Tetragonal Ta4Al3 from first principles

Ta4Al3 was built from V4Al3 (I4/mmm) by replacing V by Ta.

We optimised the atoms and lattice with plane-wave r2SCAN in VASP, keeping the symmetry. For comparison we relaxed it with PBEsol (VASP) and the machine-learned potential PET-OMAD-S.

Computing times, on virtual CPUs of a shared Intel Xeon server
Method | k-points | One run
r2SCAN (VASP) | 12×12×12 | 3.1 min on 4 CPUs
PBEsol (VASP) | 12×12×12 | 2.9 min on 2 CPUs
PET-OMAD-S | n/a | under 1 s on 1 CPU
One run is the wall time to compute the 7-atom cell from scratch, at fixed geometry with those k-points, plus any analysis of its bands, orbitals and charges, which differs between methods.

The density of states is a broadened average over interpolated bands, and can be 20% or more from the value at the Fermi level itself.

The crystal is tetragonal (I4/mmm). Its primitive cell in extended XYZ format, in Å:
7
Lattice="0 -3.4313 0 -3.4313 0 0 1.7156 -1.7156 -10.2862" pbc="T T T"
Al 0 0 0
Al -1.716 -1.716 -4.431
Al 0 -3.431 -5.856
Ta -1.716 -1.716 -7.391
Ta 0 -3.431 -2.895
Ta -1.716 -1.716 -1.564
Ta 0 -3.431 -8.722

At 0 K, PET-OMAD-S finds no imaginary vibration in a supercell of 28 atoms.

Property | Method and value
Formation energy (eV/atom) | r2SCAN gives −0.149, PBEsol gives −0.115, PET-OMAD-S gives −0.088
Volume per atom (Å³) | r2SCAN gives 17.30, PBEsol gives 17.08, PET-OMAD-S gives 17.01
Bulk modulus (GPa) | PET-OMAD-S gives 149
Density of states at E_F (states/eV per atom) | r2SCAN gives 0.58, PBEsol gives 0.69

It has no band gap in r2SCAN, and the states at the Fermi level are mainly Ta d.